Mo4Pd3Pt5 (C2)

This crystal was modelled from MoPt2 (Immm) by replacing 37.5% of the Pt by Pd in an ordered pattern.

Method
r2SCAN: meta-GGA DFT (VASP), gave the structure
SevenNet-0: machine-learned potential, relaxed for itself

Computing times, on virtual CPUs of a shared Intel Xeon server
Method | k-points | One run
r2SCAN (VASP) | 7×5×5 | not given
r2SCAN (GPAW) | 7×5×5 | 4.5 min on 8 CPUs
rMS-RPBEl (VASP) | 7×5×5 | not given
SevenNet-0 | n/a | under 1 s on 1 CPU
One run is the wall time to compute the 12-atom cell from scratch, at fixed geometry with those k-points, plus any analysis of its bands, orbitals and charges, which differs between methods.

The density of states is a broadened average over interpolated bands, and can be 20% or more from the value at the Fermi level itself.

Structure
data_Mo4Pd3Pt5
_symmetry_space_group_name_H-M 'C2'
_symmetry_Int_Tables_number 5
_cell_length_a 9.178
_cell_length_b 8.284
_cell_length_c 4.815
_cell_angle_alpha 90
_cell_angle_beta 99.54
_cell_angle_gamma 90
loop_
_atom_site_label
_atom_site_fract_x
_atom_site_fract_y
_atom_site_fract_z
Mo1 0 0.0024 0
Mo2 0.2486 0.4965 0.2496
Mo3 0 0.5059 0.5
Pd1 0 0.1662 0.5
Pt1 0.2491 0.162 0.2487
Pt2 0 0.6649 0
Pt3 0 0.3363 0
Pd2 0.2492 0.3341 0.7479
Pt4 0 0.8391 0.5

Stability
At 0 K, SevenNet-0 finds it unstable, with imaginary vibration at the zone centre (down to 91i cm⁻¹). Its r2SCAN energy of mixing from MoPt2 and MoPd2 in the Immm structure is −20 meV/atom.

Properties
Property | r2SCAN | SevenNet-0
Formation energy (eV/atom) | −0.296 | −0.347
Volume per atom (Å³) | 15.04 | 15.36
Density of states within 0.4 eV of E_F (states/eV per atom) | 0.60 | n/a

It has no band gap in r2SCAN, and the states at the Fermi level are mainly Mo d and Pt d.